Relaxed structures: Hg2STe

One point defect at a time was put into strained Hg2STe: Hg-on-Te antisite; Hg vacancy; Te-on-Hg antisite. The perfect cell has 32 atoms. Its lattice was held, and the atoms relaxed.

A neutral Hg-on-Te antisite in Hg2STe (P-4m2), under -0.5% of biaxial strain in the (001) plane, 32-atom cell, relaxed in PBE:
{"group": "I-42m", "cell": {"a": 12.618, "c": 12.694}, "sites": [["Hg", "2b", 0, 0, 0.5], ["Hg", "8i", 0.0962, 0.0962, 0.6807], ["Hg", "8i", 0.1392, 0.1392, 0.1152], ["Hg", "16j", 0.1229, 0.3673, 0.3656], ["S", "16j", 0.0041, 0.2532, 0.2351], ["Te", "2a", 0, 0, 0], ["Te", "4c", 0, 0.5, 0], ["Te", "8i", 0.2239, 0.2239, 0.5056]]}

A neutral Hg vacancy in Hg2STe (P-4m2), under -0.5% of biaxial strain in the (001) plane, 32-atom cell, spin-polarized, relaxed in PBE:
{"group": "Fmm2", "cell": {"a": 17.845, "b": 17.845, "c": 12.694}, "sites": [["Hg", "4a", 0, 0, 0.9891], ["Hg", "8b", 0.25, 0.25, 0.4871], ["Hg", "8c", 0, 0.2449, 0.9773], ["Hg", "8d", 0.2399, 0, 0.4956], ["Hg", "16e", 0.1173, 0.1268, 0.268], ["Hg", "16e", 0.1307, 0.1169, 0.759], ["S", "8c", 0, 0.1216, 0.8721], ["S", "8c", 0, 0.128, 0.3836], ["S", "16e", 0.2485, 0.1242, 0.3751], ["Te", "8d", 0.1043, 0, 0.6141], ["Te", "8d", 0.1281, 0, 0.1275], ["Te", "16e", 0.1238, 0.2492, 0.6253]]}

A neutral Te-on-Hg antisite in Hg2STe (P-4m2), under -0.5% of biaxial strain in the (001) plane, 32-atom cell, spin-polarized, relaxed in PBE:
{"group": "Fmm2", "cell": {"a": 17.845, "b": 17.845, "c": 12.694}, "sites": [["Hg", "4a", 0, 0, 0.9927], ["Hg", "8b", 0.25, 0.25, 0.4813], ["Hg", "8c", 0, 0.2402, 0.9988], ["Hg", "8d", 0.2444, 0, 0.5061], ["Hg", "16e", 0.1257, 0.118, 0.7677], ["Hg", "16e", 0.1319, 0.1309, 0.2606], ["S", "8c", 0, 0.1216, 0.8786], ["S", "8c", 0, 0.1448, 0.3653], ["S", "16e", 0.2486, 0.1224, 0.8795], ["Te", "4a", 0, 0, 0.4097], ["Te", "8d", 0.1093, 0, 0.6182], ["Te", "8d", 0.125, 0, 0.1325], ["Te", "16e", 0.1281, 0.2445, 0.6262]]}
